Relaxed structures: BaCu2Sb2Se6

One point defect at a time was put into BaCu2Sb2Se6: Cu vacancy; Se vacancy (next to 1 Cu and 2 Sb). The perfect cell has 33 atoms. Its lattice was held, and the atoms relaxed.

A neutral Cu vacancy in BaCu2Sb2Se6 (P-1), 33-atom cell, relaxed in r2SCAN:
32
Lattice="-0.012 -5.7868 8.301 8.69 6.9051 0.0227 -1.0272 8.0374 8.3214" pbc="T T T"
Cu 6.085 5.948 2.884
Se -0.018 1.529 3.151
Sb 2.351 2.474 3.715
Sb 0.036 -0.92 4.47
Sb 2.53 6.342 4.894
Se 5.174 6.354 5.042
Cu 8.168 9.122 5.79
Se -0.05 -3.521 5.91
Se 6.001 10.177 5.892
Se 1.671 3.266 6.064
Se 2.247 8.471 7.024
Se 8.095 7.224 7.342
Se 5.732 -0.397 7.591
Ba 2.64 0.596 7.777
Ba -1.001 7.877 8.159
Ba 5.195 8.289 8.526
Se 5.545 1.368 9.201
Se -0.231 1.771 9.239
Se 1.941 8.378 9.47
Se 4.904 5.75 10.679
Se 7.013 12.69 10.69
Se 2.182 -0.949 10.792
Cu 2.808 6.827 11.01
Cu 0.195 0.325 11.064
Se 5.01 9.568 11.693
Sb 7.546 10.1 12.029
Se 2.509 3.001 12.061
Sb 5.204 3.129 12.101
Sb 5.212 7.154 12.892
Se 1.643 6.784 13.068
Se 7.827 7.556 13.217
Cu 1.325 4.36 13.707

A neutral Cu vacancy in BaCu2Sb2Se6 (P-1), 33-atom cell, relaxed in PBEsol:
32
Lattice="-0.0389 -5.7911 8.1239 8.58 6.8955 -0.0165 -0.9617 7.9137 8.0569" pbc="T T T"
Cu 6.072 5.932 2.833
Se -0.076 1.498 3.038
Sb 2.345 2.352 3.559
Sb -0.023 -0.951 4.381
Sb 2.46 6.178 4.756
Se 5.159 6.312 4.97
Cu 8.071 9.06 5.503
Se 5.941 10.15 5.739
Se 8.458 3.433 5.795
Se 1.636 3.278 5.883
Se 2.214 8.373 6.755
Se 8.017 7.179 7.049
Se 5.646 -0.359 7.361
Ba 2.598 0.645 7.582
Ba 5.148 8.129 8.222
Se 5.47 1.383 9.015
Se -0.216 1.718 9.036
Se 1.966 8.304 9.22
Se 4.874 5.601 10.317
Se 6.971 12.504 10.263
Se 2.273 -1.066 10.455
Cu 2.853 6.751 10.735
Cu 0.354 0.27 10.811
Se 4.923 9.422 11.299
Sb 7.472 9.973 11.629
Se 2.415 2.858 11.701
Sb 5.127 3.009 11.801
Sb 5.163 7.019 12.525
Se 1.678 6.655 12.76
Se 7.802 7.465 12.877
Cu 1.266 4.246 13.29
Ba -0.973 2.002 16.027

A neutral Se vacancy (next to 1 Cu and 2 Sb) in BaCu2Sb2Se6 (P-1), 33-atom cell, relaxed in r2SCAN:
32
Lattice="-0.012 -5.7868 8.301 8.69 6.9051 0.0227 -1.0272 8.0374 8.3214" pbc="T T T"
Se 7.721 4.699 2.634
Cu 5.739 6.042 2.968
Se -0.222 1.49 3.408
Sb 2.405 1.84 3.566
Sb -0.084 -0.913 4.701
Sb 3.839 5.602 4.696
Se 2.547 -0.685 4.892
Cu 7.413 8.641 5.596
Se 5.46 9.999 5.625
Cu 5.14 1.868 5.786
Se 2.584 7.095 6.417
Se 3.975 3.74 6.455
Se 5.509 0.178 7.397
Se 7.979 7.293 7.452
Ba 7.647 14.594 8.232
Ba 2.455 1.259 8.334
Ba 4.914 8.39 8.411
Se -0.595 1.926 9.342
Se 5.564 1.689 9.394
Se 1.778 8.896 9.499
Se 4.566 5.999 10.621
Se 2.143 -0.879 11.128
Cu 2.56 7.272 11.055
Cu 0.591 0.957 11.242
Se 2.131 3.173 11.234
Sb 4.678 3.45 11.541
Se 4.848 9.552 11.861
Sb 7.512 10.065 12.148
Sb 5.203 7.106 12.989
Se 7.782 7.501 13.26
Cu 1.403 2.917 13.495
Se -0.415 4.263 14.331

A neutral Se vacancy (next to 1 Cu and 2 Sb) in BaCu2Sb2Se6 (P-1), 33-atom cell, relaxed in PBEsol:
32
Lattice="-0.0389 -5.7911 8.1239 8.58 6.8955 -0.0165 -0.9617 7.9137 8.0569" pbc="T T T"
Se 7.57 4.652 2.503
Cu 5.715 6.109 2.926
Se -0.231 1.401 3.222
Sb 2.392 1.888 3.498
Sb -0.035 -0.958 4.611
Sb 3.827 5.583 4.587
Se 2.598 -0.638 4.874
Cu 7.28 8.512 5.333
Se 5.415 9.953 5.484
Cu 4.998 1.813 5.586
Se 0.546 -3.72 5.913
Se 3.95 3.704 6.334
Se 2.537 7.045 6.31
Se 5.432 0.115 7.149
Se 7.869 7.171 7.178
Ba 7.631 14.469 7.931
Ba 2.426 1.178 8.06
Ba 4.907 8.285 8.19
Se 5.513 1.651 9.119
Se -0.548 1.837 9.107
Se 1.822 8.818 9.149
Se 4.475 5.829 10.24
Se 2.169 -0.935 10.809
Cu 2.627 7.293 10.771
Se 2.056 3.077 10.903
Cu 0.708 0.95 11.015
Sb 4.624 3.281 11.252
Se 4.717 9.372 11.406
Sb 7.368 9.96 11.748
Sb 5.17 6.927 12.581
Se 7.756 7.437 12.89
Cu 1.313 2.766 13.138
